Relaxed structures: MgCd4Se2Te3

In MgCd4Se2Te3, every Cd atom was replaced by Mn, Zn or Hg. Each began in the structure of MgCd4Se2Te3, and the atoms and the lattice relaxed within its symmetry.

MgCd4Se2Te3 (I-4m2), relaxed in r2SCAN (our DFT code):
{"group": "I-4m2", "cell": {"a": 4.515, "c": 31.358}, "sites": [["Cd", "4e", 0, 0, 0.1959], ["Cd", "4e", 0, 0, 0.4119], ["Mg", "2a", 0, 0, 0], ["Se", "4f", 0, 0.5, 0.5415], ["Te", "2d", 0, 0.5, 0.75], ["Te", "4f", 0, 0.5, 0.142]]}

MgCd4Se2Te3 (I-4m2), relaxed in MS-B86bl (VASP):
{"group": "I-4m2", "cell": {"a": 4.526, "c": 31.691}, "sites": [["Cd", "4e", 0, 0, 0.1963], ["Cd", "4e", 0, 0, 0.4107], ["Mg", "2a", 0, 0, 0], ["Se", "4f", 0, 0.5, 0.5423], ["Te", "2d", 0, 0.5, 0.75], ["Te", "4f", 0, 0.5, 0.1428]]}

MgCd4Se2Te3 (I-4m2), relaxed in HISS (our DFT code):
{"group": "I-4m2", "cell": {"a": 4.496, "c": 31.253}, "sites": [["Cd", "4e", 0, 0, 0.1961], ["Cd", "4e", 0, 0, 0.4115], ["Mg", "2a", 0, 0, 0], ["Se", "4f", 0, 0.5, 0.542], ["Te", "2d", 0, 0.5, 0.75], ["Te", "4f", 0, 0.5, 0.1423]]}

MgCd4Se2Te3 (I-4m2), relaxed in HSE06 (our DFT code):
{"group": "I-4m2", "cell": {"a": 4.517, "c": 31.44}, "sites": [["Cd", "4e", 0, 0, 0.196], ["Cd", "4e", 0, 0, 0.4116], ["Mg", "2a", 0, 0, 0], ["Se", "4f", 0, 0.5, 0.5418], ["Te", "2d", 0, 0.5, 0.75], ["Te", "4f", 0, 0.5, 0.1422]]}

MgCd4Se2Te3 (I-4m2), relaxed in WC (SIESTA):
{"group": "I-4m2", "cell": {"a": 4.474, "c": 30.87}, "sites": [["Cd", "4e", 0, 0, 0.1961], ["Cd", "4e", 0, 0, 0.4115], ["Mg", "2a", 0, 0, 0], ["Se", "4f", 0, 0.5, 0.5424], ["Te", "2d", 0, 0.5, 0.75], ["Te", "4f", 0, 0.5, 0.1423]]}

MgMn4Se2Te3 (I-4m2), spin-polarized, relaxed in r2SCAN (our DFT code):
{"group": "I-4m2", "cell": {"a": 4.394, "c": 30.763}, "sites": [["Mg", "2a", 0, 0, 0], ["Mn", "4e", 0, 0, 0.1963], ["Mn", "4e", 0, 0, 0.4109], ["Se", "4f", 0, 0.5, 0.5451], ["Te", "2d", 0, 0.5, 0.75], ["Te", "4f", 0, 0.5, 0.1427]]}

MgMn4Se2Te3 (I-4m2), spin-polarized, relaxed in PBEsol (our DFT code):
{"group": "I-4m2", "cell": {"a": 4.301, "c": 30.54}, "sites": [["Mg", "2a", 0, 0, 0], ["Mn", "4e", 0, 0, 0.1968], ["Mn", "4e", 0, 0, 0.4098], ["Se", "4f", 0, 0.5, 0.547], ["Te", "2d", 0, 0.5, 0.75], ["Te", "4f", 0, 0.5, 0.1439]]}

MgMn4Se2Te3 (I-4m2), spin-polarized, relaxed in HISS (our DFT code):
{"group": "I-4m2", "cell": {"a": 4.419, "c": 30.896}, "sites": [["Mg", "2a", 0, 0, 0], ["Mn", "4e", 0, 0, 0.1962], ["Mn", "4e", 0, 0, 0.4113], ["Se", "4f", 0, 0.5, 0.5443], ["Te", "2d", 0, 0.5, 0.75], ["Te", "4f", 0, 0.5, 0.1425]]}

MgMn4Se2Te3 (I-4m2), spin-polarized, relaxed in HSE06 (our DFT code):
{"group": "I-4m2", "cell": {"a": 4.418, "c": 30.925}, "sites": [["Mg", "2a", 0, 0, 0], ["Mn", "4e", 0, 0, 0.1963], ["Mn", "4e", 0, 0, 0.411], ["Se", "4f", 0, 0.5, 0.5446], ["Te", "2d", 0, 0.5, 0.75], ["Te", "4f", 0, 0.5, 0.1426]]}

MgZn4Se2Te3 (I-4m2), relaxed in r2SCAN (our DFT code):
{"group": "I-4m2", "cell": {"a": 4.249, "c": 29.809}, "sites": [["Mg", "2a", 0, 0, 0], ["Se", "4f", 0, 0.5, 0.549], ["Te", "2d", 0, 0.5, 0.75], ["Te", "4f", 0, 0.5, 0.1458], ["Zn", "4e", 0, 0, 0.1978], ["Zn", "4e", 0, 0, 0.4063]]}

MgZn4Se2Te3 (I-4m2), relaxed in HISS (our DFT code):
{"group": "I-4m2", "cell": {"a": 4.244, "c": 29.791}, "sites": [["Mg", "2a", 0, 0, 0], ["Se", "4f", 0, 0.5, 0.549], ["Te", "2d", 0, 0.5, 0.75], ["Te", "4f", 0, 0.5, 0.1458], ["Zn", "4e", 0, 0, 0.1978], ["Zn", "4e", 0, 0, 0.4062]]}

MgHg4Se2Te3 (I-4m2), relaxed in r2SCAN (our DFT code) (doubtful):
{"group": "I-4m2", "cell": {"a": 4.531, "c": 31.431}, "sites": [["Hg", "4e", 0, 0, 0.1959], ["Hg", "4e", 0, 0, 0.4116], ["Mg", "2a", 0, 0, 0], ["Se", "4f", 0, 0.5, 0.5409], ["Te", "2d", 0, 0.5, 0.75], ["Te", "4f", 0, 0.5, 0.1421]]}

MgHg4Se2Te3 (I-4m2), relaxed in MS-B86bl (VASP):
{"group": "I-4m2", "cell": {"a": 4.537, "c": 31.549}, "sites": [["Hg", "4e", 0, 0, 0.1965], ["Hg", "4e", 0, 0, 0.4098], ["Mg", "2a", 0, 0, 0], ["Se", "4f", 0, 0.5, 0.5423], ["Te", "2d", 0, 0.5, 0.75], ["Te", "4f", 0, 0.5, 0.1433]]}

MgHg4Se2Te3 (I-4m2), relaxed in HISS (our DFT code):
{"group": "I-4m2", "cell": {"a": 4.5, "c": 31.199}, "sites": [["Hg", "4e", 0, 0, 0.1962], ["Hg", "4e", 0, 0, 0.4108], ["Mg", "2a", 0, 0, 0], ["Se", "4f", 0, 0.5, 0.5419], ["Te", "2d", 0, 0.5, 0.75], ["Te", "4f", 0, 0.5, 0.1426]]}

MgHg4Se2Te3 (I-4m2), relaxed in HSE06 (our DFT code):
{"group": "I-4m2", "cell": {"a": 4.525, "c": 31.435}, "sites": [["Hg", "4e", 0, 0, 0.1961], ["Hg", "4e", 0, 0, 0.4111], ["Mg", "2a", 0, 0, 0], ["Se", "4f", 0, 0.5, 0.5415], ["Te", "2d", 0, 0.5, 0.75], ["Te", "4f", 0, 0.5, 0.1425]]}

MgHg4Se2Te3 (I-4m2), relaxed in WC (SIESTA):
{"group": "I-4m2", "cell": {"a": 4.486, "c": 30.659}, "sites": [["Hg", "4e", 0, 0, 0.196], ["Hg", "4e", 0, 0, 0.4119], ["Mg", "2a", 0, 0, 0], ["Se", "4f", 0, 0.5, 0.5418], ["Te", "2d", 0, 0.5, 0.75], ["Te", "4f", 0, 0.5, 0.1423]]}

MgZn4Se2Te3 (I-4m2), held on the lattice of MgCd4Se2Te3, relaxed in r2SCAN (our DFT code):
{"group": "I-4m2", "cell": {"a": 4.517, "c": 31.342}, "sites": [["Mg", "2a", 0, 0, 0], ["Se", "4f", 0, 0.5, 0.5494], ["Te", "2d", 0, 0.5, 0.75], ["Te", "4f", 0, 0.5, 0.1461], ["Zn", "4e", 0, 0, 0.1979], ["Zn", "4e", 0, 0, 0.4054]]}

MgZn4Se2Te3 (I-4m2), held on the lattice of MgCd4Se2Te3, relaxed in HISS (our DFT code):
{"group": "I-4m2", "cell": {"a": 4.497, "c": 31.24}, "sites": [["Mg", "2a", 0, 0, 0], ["Se", "4f", 0, 0.5, 0.5495], ["Te", "2d", 0, 0.5, 0.75], ["Te", "4f", 0, 0.5, 0.1462], ["Zn", "4e", 0, 0, 0.198], ["Zn", "4e", 0, 0, 0.4053]]}

MgZn4Se2Te3 (I-4m2), held on the lattice of MgCd4Se2Te3, relaxed in HSE06 (our DFT code):
{"group": "I-4m2", "cell": {"a": 4.518, "c": 31.427}, "sites": [["Mg", "2a", 0, 0, 0], ["Se", "4f", 0, 0.5, 0.549], ["Te", "2d", 0, 0.5, 0.75], ["Te", "4f", 0, 0.5, 0.146], ["Zn", "4e", 0, 0, 0.1979], ["Zn", "4e", 0, 0, 0.4057]]}
